Relaxed structures: BiSbTe3

In BiSbTe3, a fraction x of the Bi atoms was replaced by Sc. Every composition used one cell of 10 atoms with 2 of these sites, and the atoms and the lattice relaxed.

ScBiSb2Te6 (Pm), relaxed in PBE+D3(BJ):
{"group": "Pm", "cell": {"a": 7.398, "b": 4.23, "c": 10.364, "beta": 104.08}, "sites": [["Bi", "1a", 0.6013, 0, 0.8022], ["Sb", "1b", 0.106, 0.5, 0.8073], ["Sb", "1b", 0.9064, 0.5, 0.2052], ["Sc", "1a", 0.3887, 0, 0.1862], ["Te", "1a", 0.0145, 0, 0.0092], ["Te", "1a", 0.204, 0, 0.6333], ["Te", "1a", 0.7682, 0, 0.3564], ["Te", "1b", 0.2972, 0.5, 0.3526], ["Te", "1b", 0.494, 0.5, 0.0163], ["Te", "1b", 0.7198, 0.5, 0.6313]]}
